Relaxed structures: Cu3In

In Cu3In, a fraction x of the Cu atoms was replaced by Ni. Every composition used one cell of 8 atoms with 6 of these sites, and the atoms and the lattice relaxed.

Cu2NiIn (Cmcm), relaxed in PBEsol (GPAW):
{"group": "Cmcm", "cell": {"a": 5.254, "b": 9.355, "c": 4.288}, "sites": [["Cu", "8g", 0.2383, 0.075, 0.25], ["In", "4c", 0, 0.3268, 0.25], ["Ni", "4c", 0, 0.1621, 0.75]]}

CuNi2In (Cmcm), relaxed in PBEsol (GPAW):
{"group": "Cmcm", "cell": {"a": 5.376, "b": 8.981, "c": 4.233}, "sites": [["Cu", "4c", 0, 0.1538, 0.25], ["In", "4c", 0, 0.3414, 0.75], ["Ni", "8g", 0.2364, 0.0852, 0.75]]}

CuNi5In2 (Amm2), relaxed in PBEsol (GPAW):
{"group": "Amm2", "cell": {"a": 4.195, "b": 5.321, "c": 9.045}, "sites": [["Cu", "2b", 0.5, 0, 0.8444], ["In", "2a", 0, 0, 0.6622], ["In", "2b", 0.5, 0, 0.3362], ["Ni", "2a", 0, 0, 0.1553], ["Ni", "4d", 0, 0.2372, 0.9189], ["Ni", "4e", 0.5, 0.2345, 0.082]]}
